Relaxed structures: CdZnGe2O6

Films of CdZnGe2O6 with (001) faces were cut to different thicknesses. Each has the bulk's composition, and bare surfaces. Indices refer to the conventional cell of the ordered crystal (C2/c). The in-plane lattice was held at the bulk's, and all atoms relaxed.

CdZnGe2O6 (C2/c), relaxed in PBEsol (VASP):
{"group": "C2/c", "cell": {"a": 10.066, "b": 9.832, "c": 5.642, "beta": 110.53}, "sites": [["Cd", "4e", 0, 0.106, 0.75], ["Ge", "8f", 0.1899, 0.418, 0.7126], ["O", "8f", 0.1152, 0.2616, 0.5921], ["O", "8f", 0.1229, 0.084, 0.1673], ["O", "8f", 0.1333, 0.4566, 0.9706], ["Zn", "4e", 0, 0.229, 0.25]]}

CdZnGe2O6 (C2/c), relaxed in BLYP (SIESTA):
{"group": "C2/c", "cell": {"a": 10.446, "b": 10.056, "c": 5.791, "beta": 110.81}, "sites": [["Cd", "4e", 0, 0.1078, 0.75], ["Ge", "8f", 0.1948, 0.4177, 0.7127], ["O", "8f", 0.1173, 0.2616, 0.5916], ["O", "8f", 0.1193, 0.0855, 0.166], ["O", "8f", 0.1368, 0.4553, 0.9705], ["Zn", "4e", 0, 0.2342, 0.25]]}

The (001) surface of CdZnGe2O6 (C2/c), 5.3 Å film, relaxed in r2SCAN (VASP):
20
Lattice="7.0442 -0.0114 0 -0.1774 7.0419 0 0 0 17.9727" pbc="T T F"
O 2.465 1.032 6.775
O 2.888 3.821 7.033
O 0.009 5.435 7.003
Ge 3.521 2.091 7.572
Zn 5.312 5.926 7.699
Cd 0.634 0.708 7.802
O 5.109 0.957 7.783
Ge 1.338 4.462 7.759
O 0.609 3.059 8.537
O 1.942 5.884 8.686
O 3.506 2.532 9.287
O 4.838 5.358 9.436
O 0.516 0.418 10.19
Cd 4.991 0.667 10.171
Ge 4.11 3.955 10.214
Zn 0.135 2.49 10.274
Ge 1.926 6.326 10.401
O 2.559 4.596 10.94
O 5.439 2.981 10.97
O 3.16 0.343 11.197

The (001) surface of CdZnGe2O6 (C2/c), 5.3 Å film, relaxed in PBEsol (VASP):
20
Lattice="7.0355 -0.0001 0 -0.1658 7.0336 0 0 0 17.9727" pbc="T T F"
O 2.473 1.009 6.772
O 2.878 3.814 7.005
O 0.029 5.432 6.977
Ge 3.506 2.096 7.571
Zn 5.359 5.952 7.716
Cd 0.653 0.708 7.817
O 5.119 0.96 7.8
Ge 1.341 4.449 7.758
O 0.604 3.044 8.533
O 1.957 5.876 8.684
O 3.498 2.54 9.289
O 4.851 5.372 9.44
O 0.501 0.422 10.173
Cd 4.967 0.674 10.155
Ge 4.114 3.967 10.215
Zn 0.095 2.464 10.257
Ge 1.949 6.32 10.402
O 5.425 2.984 10.996
O 2.576 4.602 10.968
O 3.147 0.374 11.2

The (001) surface of CdZnGe2O6 (C2/c), 10.6 Å film, relaxed in r2SCAN (VASP):
40
Lattice="7.0442 -0.0114 0 -0.1774 7.0419 0 0 0 23.2561" pbc="T T F"
O 3.083 3.879 7.055
O 0.371 5.622 7.081
O 2.358 1.08 7.172
Cd 0.255 1.017 7.516
Ge 3.467 2.219 7.785
Ge 1.685 4.653 7.823
O 5.139 1.649 7.923
Zn 6.099 4.69 8.141
O 0.543 3.388 8.466
O 2.266 5.585 9.185
O 3.164 2.737 9.509
O 4.977 5.149 9.53
O 0.433 0.642 9.765
Cd 5.094 0.441 10.122
Zn 0.579 2.636 10.272
Ge 4.327 3.756 10.398
Ge 1.496 6.587 10.404
O 5.637 2.669 10.862
O 3.058 0.271 11.161
O 0.587 5.469 11.449
O 3.441 4.334 11.807
O 1.147 2.49 12.095
O 5.613 0.081 12.394
Ge 2.532 3.216 12.852
Ge 6.745 6.035 12.858
Zn 3.626 0.125 12.984
Cd 6.156 2.309 13.135
O 3.773 2.119 13.492
O 1.042 0.024 13.747
O 6.096 4.643 13.727
O 1.763 4.218 14.071
O 3.485 6.415 14.791
Zn 4.974 5.101 15.115
O 6.11 1.101 15.333
Ge 2.343 5.15 15.433
Ge 0.738 0.542 15.471
Cd 3.95 1.744 15.74
O 1.848 1.681 16.084
O 3.657 4.181 16.176
O 0.945 5.924 16.201

The (001) surface of CdZnGe2O6 (C2/c), 10.6 Å film, relaxed in PBEsol (VASP):
40
Lattice="7.0355 -0.0001 0 -0.1658 7.0336 0 0 0 23.2561" pbc="T T F"
O 3.101 3.866 7.046
O 0.399 5.617 7.079
O 2.355 1.065 7.163
Cd 0.266 1.051 7.536
Ge 3.471 2.201 7.79
Ge 1.706 4.636 7.833
O 5.134 1.591 7.95
Zn 6.121 4.764 8.17
O 0.537 3.382 8.475
O 2.301 5.571 9.195
O 3.155 2.735 9.513
O 4.976 5.165 9.542
O 0.431 0.64 9.767
Cd 5.09 0.456 10.123
Zn 0.581 2.634 10.278
Ge 4.327 3.759 10.397
Ge 1.511 6.575 10.406
O 5.637 2.667 10.869
O 3.062 0.285 11.159
O 0.602 5.45 11.45
O 3.437 4.348 11.806
O 1.143 2.479 12.097
O 5.603 0.098 12.387
Ge 2.528 3.224 12.85
Ge 6.747 6.039 12.859
Zn 3.624 0.13 12.978
Cd 6.151 2.309 13.133
O 3.774 2.125 13.49
O 1.05 0.03 13.743
O 6.099 4.633 13.714
O 1.738 4.228 14.061
O 3.502 6.416 14.781
Zn 4.953 5.034 15.086
O 6.107 1.173 15.306
Ge 2.333 5.162 15.423
Ge 0.734 0.564 15.466
Cd 3.939 1.714 15.72
O 1.85 1.699 16.093
O 3.64 4.181 16.177
O 0.938 5.932 16.21

The (001) surface of CdZnGe2O6 (C2/c), 10.6 Å film, relaxed in BLYP (SIESTA):
40
Lattice="7.2504 -0.0541 0 -0.2249 7.2471 0 0 0 23.2561" pbc="T T F"
O 3.164 4.017 6.931
O 2.466 1.102 6.969
O 0.34 5.776 7.001
Cd 0.334 1.045 7.416
Ge 3.571 2.276 7.672
Ge 1.729 4.799 7.758
O 5.301 1.706 7.874
Zn 6.257 4.741 8.066
O 0.54 3.482 8.405
O 2.357 5.774 9.144
O 3.212 2.779 9.461
O 5.103 5.244 9.468
O 0.443 0.684 9.699
Cd 5.254 0.42 10.079
Zn 0.603 2.732 10.249
Ge 4.446 3.805 10.367
Ge 1.496 6.792 10.375
O 5.795 2.681 10.856
O 3.156 0.294 11.149
O 0.557 5.633 11.442
O 3.531 4.43 11.815
O 1.156 2.522 12.108
O 5.768 0.081 12.4
Ge 2.591 3.271 12.881
Ge 6.891 6.204 12.889
Zn 3.709 0.084 13.007
Cd 6.309 2.341 13.177
O 3.869 2.132 13.557
O 1.1 0.036 13.795
O 6.234 4.765 13.788
O 1.73 4.289 14.112
O 3.548 6.581 14.851
Zn 5.08 5.268 15.19
O 6.262 1.056 15.382
Ge 2.359 5.264 15.498
Ge 0.741 0.54 15.584
Cd 3.978 1.771 15.84
O 1.846 1.713 16.287
O 3.747 4.287 16.255
O 0.923 6.046 16.326
